Computed properties of MgTa2Ti (P4/mmm)

This crystal was modelled from MgZr2Ti (P4/mmm) by replacing Zr by Ta.

Method
We optimised the atoms and lattice with plane-wave r2SCAN in our DFT code, keeping the symmetry. For comparison we relaxed it with the hybrid HSE06 (our DFT code), PBEsol (our DFT code) and the hybrid HISS+SOC (our DFT code).

Computing times, on virtual CPUs of a shared AMD EPYC server
Method | k-points | One run
r2SCAN (our DFT code) | 12×12×4 | 30 s on 1 CPU
r2SCAN (VASP) | 12×12×4 | not given
PBEsol (our DFT code) | 12×12×4 | 20 s on 1 CPU
r2SCAN-L (VASP) | 12×12×4 | not given
LAK (VASP) | 12×12×4 | not given
HSE06 (our DFT code) | 10×10×3 | 39 s on 2 CPUs
HISS+SOC (our DFT code) | 10×10×3 | 64 s on 8 CPUs
RPA@r2SCAN (VASP) | n/a | not given
PBEsol+DMFT (w2dynamics) | 16×16×6 | not given
One run is the wall time to compute the 4-atom cell from scratch, at fixed geometry with those k-points, plus any analysis of its bands, orbitals and charges, which differs between methods. The RPA's time for a cell covers about twenty starts of its program, on the primitive cell and several k-meshes, which count as one run. DMFT's k-points and times are for primitive cells, which can have fewer atoms, and one run covers its bands and all the iterations of its loop.

A machine-learned potential finds that this structure, once disturbed, distorts and gains at least 26 meV per atom. The Fermi velocity is from interpolated bands, which at times puts it 10 to 20% too low. HSE06 tends to make a metal's bands too wide and its moments too large, so a GGA is often nearer to measurement. HISS+SOC tends to make a metal's bands too wide and its moments too large, so a GGA is often nearer to measurement. HISS is a doubly range-separated hybrid on PBE, with exact exchange only at middle range. The density of states is a broadened average over interpolated bands, and can be 20% or more from the value at the Fermi level itself.

Structure
Tetragonal, P4/mmm (No. 123), with a = 2.796 Å, c = 9.390 Å
Mg 1a (0, 0, 0)
Ti 1b (0, 0, 1/2)
Ta 2h (1/2, 1/2, 0.262)

Properties
Formation energy (eV/atom): r2SCAN gives 0.194, HSE06 gives 0.193, PBEsol gives 0.202
Volume per atom (Å³): r2SCAN gives 18.35, HSE06 gives 18.47, PBEsol gives 17.92, HISS+SOC gives 18.45
Density of states at E_F (states/eV per atom): r2SCAN gives 0.96, HSE06 gives 0.75, PBEsol gives 1.04, HISS+SOC gives 0.61
Highest phonon at Γ (cm⁻¹): r2SCAN gives 252, HSE06 gives 261, PBEsol gives 250, HISS+SOC gives 272
Mean Fermi velocity (10⁵ m/s): r2SCAN gives 2.8, HSE06 gives 2.7, PBEsol gives 2.6, HISS+SOC gives 3.3

It has no band gap in r2SCAN, and the states at the Fermi level are mainly Ta d and Ti d. It has none in HSE06 or HISS+SOC either. Dynamical mean-field theory (PBEsol+DMFT in w2dynamics; U = 3.7 eV and J = 0.57 eV on Ti d) describes the paramagnet at 600 K. Such results depend on U and J. The paramagnet is a Fermi liquid. It has a mass enhancement of 1.1 and no large unscreened d moment.

Stability
At 0 K, r2SCAN finds no imaginary vibration at the zone centre, though PBEsol finds almost no stiffness against one strain. In r2SCAN it is unstable against its elements. The RPA's numerical error is about 5 meV per atom in a crystal with a clear gap and 15 in one without, or at times three times that, so it doesn't resolve smaller differences. In RPA@r2SCAN (VASP), at the r2SCAN geometry, this crystal's formation energy from the elements is 0.196 eV/atom.